Relaxed structures: YTaO4

In YTaO4, a fraction x of the Y atoms was replaced by Sc. Every composition used one cell of 12 atoms with 2 of these sites, and the atoms and the lattice relaxed.

YScTa2O8 (P2), relaxed in PBE (CP2K):
{"group": "P2", "cell": {"a": 4.981, "b": 5.726, "c": 5.213, "beta": 93.23}, "sites": [["O", "2e", 0.2401, 0.8807, 0.8409], ["O", "2e", 0.2419, 0.1078, 0.3627], ["O", "2e", 0.2718, 0.6, 0.2969], ["O", "2e", 0.2997, 0.4052, 0.7989], ["Sc", "1b", 0, 0.8093, 0.5], ["Ta", "1c", 0.5, 0.681, 0], ["Ta", "1d", 0.5, 0.3209, 0.5], ["Y", "1a", 0, 0.2014, 0]]}

ScTaO4 (P2/c), relaxed in PBE (CP2K):
{"group": "P2/c", "cell": {"a": 4.825, "b": 5.722, "c": 5.133, "beta": 91.6}, "sites": [["O", "4g", 0.2362, 0.1174, 0.5954], ["O", "4g", 0.2835, 0.393, 0.0633], ["Sc", "2e", 0, 0.1782, 0.25], ["Ta", "2f", 0.5, 0.3231, 0.75]]}
